Relaxed structures: Ga3AlN2As2

Biaxial strain was applied to Ga3AlN2As2 in the (001) plane. Positive strain is tensile. Indices refer to the conventional cell of the ordered crystal (Cmm2). On the tetragonal axes of the simpler crystal in which Al and Ga aren't told apart, (001) is of the type {001}. The atoms and the rest of the lattice relaxed, so that the only stress is the imposed one.

Ga3AlN2As2 (Cmm2), -1% biaxial strain in the (001) plane, relaxed in PBEsol (VASP):
{"group": "Cmm2", "cell": {"a": 7.042, "b": 7.117, "c": 5.135}, "sites": [["Al", "2a", 0, 0, 0.9298], ["As", "4e", 0, 0.2435, 0.2479], ["Ga", "2b", 0, 0.5, 0.9534], ["Ga", "4c", 0.25, 0.25, 0.5554], ["N", "4d", 0.2459, 0, 0.7551]]}

Ga3AlN2As2 (Cmm2), -0.5% biaxial strain in the (001) plane, relaxed in PBEsol (VASP):
{"group": "Cmm2", "cell": {"a": 7.078, "b": 7.153, "c": 5.105}, "sites": [["Al", "2a", 0, 0, 0.9297], ["As", "4e", 0, 0.2438, 0.2478], ["Ga", "2b", 0, 0.5, 0.9533], ["Ga", "4c", 0.25, 0.25, 0.5553], ["N", "4d", 0.2458, 0, 0.7554]]}

Ga3AlN2As2 (Cmm2), +0.5% biaxial strain in the (001) plane, relaxed in PBEsol (VASP):
{"group": "Cmm2", "cell": {"a": 7.149, "b": 7.225, "c": 5.043}, "sites": [["Al", "2a", 0, 0, 0.071], ["As", "4e", 0, 0.244, 0.7524], ["Ga", "2b", 0, 0.5, 0.0465], ["Ga", "4c", 0.25, 0.25, 0.4448], ["N", "4d", 0.2456, 0, 0.244]]}

Ga3AlN2As2 (Cmm2), +1% biaxial strain in the (001) plane, relaxed in PBEsol (VASP):
{"group": "Cmm2", "cell": {"a": 7.185, "b": 7.261, "c": 5.013}, "sites": [["Al", "2a", 0, 0, 0.9285], ["As", "4e", 0, 0.2441, 0.2475], ["Ga", "2b", 0, 0.5, 0.9535], ["Ga", "4c", 0.25, 0.25, 0.5553], ["N", "4d", 0.2456, 0, 0.7563]]}

Ga3AlN2As2 (Cmm2), +1% biaxial strain in the (001) plane, other dimensions held, relaxed in PBEsol (VASP):
{"group": "Cmm2", "cell": {"a": 7.185, "b": 7.261, "c": 5.074}, "sites": [["Al", "2a", 0, 0, 0.9295], ["As", "4e", 0, 0.2441, 0.2476], ["Ga", "2b", 0, 0.5, 0.954], ["Ga", "4c", 0.25, 0.25, 0.5546], ["N", "4d", 0.2453, 0, 0.756]]}
